Relaxed structures: KMnVF6

Biaxial strain was applied to KMnVF6 in the (0001) plane. Positive strain is tensile. The atoms and the rest of the lattice relaxed, so that the only stress is the imposed one.

KMnVF6 (P312), spin-polarized, relaxed in PBEsol (VASP):
{"group": "P312", "cell": {"a": 5.456, "c": 5.539}, "sites": [["F", "6l", 0.3847, 0.0213, 0.6935], ["K", "1a", 0, 0, 0], ["Mn", "1d", "1/3", "2/3", 0.5], ["V", "1f", "2/3", "1/3", 0.5]]}

KMnVF6 (P312), -1% biaxial strain in the (0001) plane, spin-polarized, relaxed in HSE06 (VASP):
{"group": "P312", "cell": {"a": 5.442, "c": 5.699}, "sites": [["F", "6l", 0.382, 0.0245, 0.69], ["K", "1a", 0, 0, 0], ["Mn", "1d", "1/3", "2/3", 0.5], ["V", "1f", "2/3", "1/3", 0.5]]}

KMnVF6 (P312), -1% biaxial strain in the (0001) plane, spin-polarized, relaxed in PBEsol (VASP):
{"group": "P312", "cell": {"a": 5.401, "c": 5.626}, "sites": [["F", "6l", 0.3815, 0.022, 0.693], ["K", "1a", 0, 0, 0], ["Mn", "1d", "1/3", "2/3", 0.5], ["V", "1f", "2/3", "1/3", 0.5]]}

KMnVF6 (P312), -1% biaxial strain in the (0001) plane, spin-polarized, relaxed in r2SCAN (VASP):
{"group": "P312", "cell": {"a": 5.407, "c": 5.625}, "sites": [["F", "6l", 0.3793, 0.0226, 0.6927], ["K", "1a", 0, 0, 0], ["Mn", "1d", "1/3", "2/3", 0.5], ["V", "1f", "2/3", "1/3", 0.5]]}

KMnVF6 (P312), -2% biaxial strain in the (0001) plane, spin-polarized, relaxed in HSE06 (VASP):
{"group": "P312", "cell": {"a": 5.387, "c": 5.771}, "sites": [["F", "6l", 0.3801, 0.0243, 0.6895], ["K", "1a", 0, 0, 0], ["Mn", "1d", "1/3", "2/3", 0.5], ["V", "1f", "2/3", "1/3", 0.5]]}

KMnVF6 (P312), -2% biaxial strain in the (0001) plane, spin-polarized, relaxed in PBEsol (VASP):
{"group": "P312", "cell": {"a": 5.347, "c": 5.702}, "sites": [["F", "6l", 0.3795, 0.0217, 0.6923], ["K", "1a", 0, 0, 0], ["Mn", "1d", "1/3", "2/3", 0.5], ["V", "1f", "2/3", "1/3", 0.5]]}

KMnVF6 (P312), -2% biaxial strain in the (0001) plane, spin-polarized, relaxed in r2SCAN (VASP):
{"group": "P312", "cell": {"a": 5.352, "c": 5.711}, "sites": [["F", "6l", 0.3772, 0.0224, 0.6918], ["K", "1a", 0, 0, 0], ["Mn", "1d", "1/3", "2/3", 0.5], ["V", "1f", "2/3", "1/3", 0.5]]}

KMnVF6 (P312), -3% biaxial strain in the (0001) plane, spin-polarized, relaxed in HSE06 (VASP):
{"group": "P312", "cell": {"a": 5.332, "c": 5.843}, "sites": [["F", "6l", 0.3779, 0.024, 0.6888], ["K", "1a", 0, 0, 0], ["Mn", "1d", "1/3", "2/3", 0.5], ["V", "1f", "2/3", "1/3", 0.5]]}

KMnVF6 (P312), -3% biaxial strain in the (0001) plane, spin-polarized, relaxed in PBEsol (VASP):
{"group": "P312", "cell": {"a": 5.292, "c": 5.778}, "sites": [["F", "6l", 0.3774, 0.0214, 0.6918], ["K", "1a", 0, 0, 0], ["Mn", "1d", "1/3", "2/3", 0.5], ["V", "1f", "2/3", "1/3", 0.5]]}

KMnVF6 (P312), -3% biaxial strain in the (0001) plane, spin-polarized, relaxed in r2SCAN (VASP):
{"group": "P312", "cell": {"a": 5.297, "c": 5.799}, "sites": [["F", "6l", 0.375, 0.0222, 0.6907], ["K", "1a", 0, 0, 0], ["Mn", "1d", "1/3", "2/3", 0.5], ["V", "1f", "2/3", "1/3", 0.5]]}

KMnVF6 (P312), -3% biaxial strain in the (0001) plane, other dimensions held, spin-polarized, relaxed in HSE06 (VASP):
{"group": "P312", "cell": {"a": 5.332, "c": 5.629}, "sites": [["F", "6l", 0.3788, 0.0237, 0.6949], ["K", "1a", 0, 0, 0], ["Mn", "1d", "1/3", "2/3", 0.5], ["V", "1f", "2/3", "1/3", 0.5]]}

KMnVF6 (P312), -3% biaxial strain in the (0001) plane, other dimensions held, spin-polarized, relaxed in PBEsol (VASP):
{"group": "P312", "cell": {"a": 5.292, "c": 5.539}, "sites": [["F", "6l", 0.3787, 0.0208, 0.6988], ["K", "1a", 0, 0, 0], ["Mn", "1d", "1/3", "2/3", 0.5], ["V", "1f", "2/3", "1/3", 0.5]]}

KMnVF6 (P312), -3% biaxial strain in the (0001) plane, other dimensions held, spin-polarized, relaxed in r2SCAN (VASP):
{"group": "P312", "cell": {"a": 5.297, "c": 5.546}, "sites": [["F", "6l", 0.3765, 0.0216, 0.6982], ["K", "1a", 0, 0, 0], ["Mn", "1d", "1/3", "2/3", 0.5], ["V", "1f", "2/3", "1/3", 0.5]]}
